Relaxed structures: Ag2Te2S

A uniaxial stress strained Ag2Te2S along [010]. Positive strain is tensile. Indices refer to the conventional cell of the ordered crystal (C2/m). The atoms and the rest of the lattice relaxed, so that the only stress is the imposed one.

Ag2Te2S (C2/m), -3% uniaxial strain along [010], relaxed in r2SCAN (VASP):
{"group": "C2/m", "cell": {"a": 17.771, "b": 4.196, "c": 7.28, "beta": 91.72}, "sites": [["Ag", "4i", 0.0662, 0, 0.1163], ["Ag", "4i", 0.1645, 0.5, 0.6821], ["S", "4i", 0.1366, 0.5, 0.0408], ["Te", "4i", 0.0502, 0, 0.6493], ["Te", "4i", 0.2236, 0.5, 0.305]]}

Ag2Te2S (C2/m), -3% uniaxial strain along [010], relaxed in PBEsol (VASP):
{"group": "C2/m", "cell": {"a": 17.697, "b": 4.111, "c": 7.121, "beta": 91.19}, "sites": [["Ag", "4i", 0.0671, 0, 0.1096], ["Ag", "4i", 0.163, 0.5, 0.6796], ["S", "4i", 0.1376, 0.5, 0.0356], ["Te", "4i", 0.05, 0, 0.6544], ["Te", "4i", 0.2244, 0.5, 0.3104]]}

Ag2Te2S (C2/m), -1.5% uniaxial strain along [010], relaxed in r2SCAN (VASP):
{"group": "C2/m", "cell": {"a": 17.558, "b": 4.261, "c": 7.282, "beta": 91.33}, "sites": [["Ag", "4i", 0.0669, 0, 0.1156], ["Ag", "4i", 0.1647, 0.5, 0.6817], ["S", "4i", 0.1355, 0.5, 0.0425], ["Te", "4i", 0.0514, 0, 0.6475], ["Te", "4i", 0.2245, 0.5, 0.3027]]}

Ag2Te2S (C2/m), -1.5% uniaxial strain along [010], relaxed in PBEsol (VASP):
{"group": "C2/m", "cell": {"a": 17.505, "b": 4.175, "c": 7.118, "beta": 90.8}, "sites": [["Ag", "4i", 0.0677, 0, 0.1093], ["Ag", "4i", 0.1634, 0.5, 0.6799], ["S", "4i", 0.1366, 0.5, 0.0375], ["Te", "4i", 0.0513, 0, 0.6525], ["Te", "4i", 0.2252, 0.5, 0.3084]]}

Ag2Te2S (C2/m), +1.5% uniaxial strain along [010], relaxed in r2SCAN (VASP):
{"group": "C2/m", "cell": {"a": 17.164, "b": 4.39, "c": 7.272, "beta": 90.54}, "sites": [["Ag", "4i", 0.0684, 0, 0.1137], ["Ag", "4i", 0.1649, 0.5, 0.6809], ["S", "4i", 0.1328, 0.5, 0.0466], ["Te", "4i", 0.0538, 0, 0.6441], ["Te", "4i", 0.2265, 0.5, 0.2984]]}

Ag2Te2S (C2/m), +1.5% uniaxial strain along [010], relaxed in PBEsol (VASP):
{"group": "C2/m", "cell": {"a": 17.105, "b": 4.302, "c": 7.103, "beta": 90.21}, "sites": [["Ag", "4i", 0.069, 0, 0.892], ["Ag", "4i", 0.1638, 0.5, 0.3201], ["S", "4i", 0.1341, 0.5, 0.9575], ["Te", "4i", 0.0542, 0, 0.3519], ["Te", "4i", 0.2273, 0.5, 0.6964]]}

Ag2Te2S (C2/m), +3% uniaxial strain along [010], relaxed in r2SCAN (VASP):
{"group": "C2/m", "cell": {"a": 17.012, "b": 4.455, "c": 7.25, "beta": 90.21}, "sites": [["Ag", "4i", 0.0695, 0, 0.1116], ["Ag", "4i", 0.1648, 0.5, 0.6799], ["S", "4i", 0.1315, 0.5, 0.0482], ["Te", "4i", 0.0546, 0, 0.6433], ["Te", "4i", 0.2273, 0.5, 0.2967]]}

Ag2Te2S (C2/m), +3% uniaxial strain along [010], relaxed in PBEsol (VASP):
{"group": "C2/m", "cell": {"a": 16.925, "b": 4.365, "c": 7.09, "beta": 90.59}, "sites": [["Ag", "4i", 0.07, 0, 0.8936], ["Ag", "4i", 0.1637, 0.5, 0.3207], ["S", "4i", 0.133, 0.5, 0.9554], ["Te", "4i", 0.0552, 0, 0.3531], ["Te", "4i", 0.2284, 0.5, 0.6983]]}

Ag2Te2S (C2/m), +3% uniaxial strain along [010], other dimensions held, relaxed in r2SCAN (VASP):
{"group": "C2/m", "cell": {"a": 17.34, "b": 4.455, "c": 7.287, "beta": 90.93}, "sites": [["Ag", "4i", 0.0683, 0, 0.1135], ["Ag", "4i", 0.165, 0.5, 0.6831], ["S", "4i", 0.1319, 0.5, 0.0504], ["Te", "4i", 0.0538, 0, 0.6446], ["Te", "4i", 0.2272, 0.5, 0.2983]]}

Ag2Te2S (C2/m), +3% uniaxial strain along [010], other dimensions held, relaxed in PBEsol (VASP):
{"group": "C2/m", "cell": {"a": 17.304, "b": 4.365, "c": 7.11, "beta": 90.28}, "sites": [["Ag", "4i", 0.0689, 0, 0.1071], ["Ag", "4i", 0.1636, 0.5, 0.6816], ["S", "4i", 0.1334, 0.5, 0.0464], ["Te", "4i", 0.0541, 0, 0.6494], ["Te", "4i", 0.2281, 0.5, 0.3043]]}
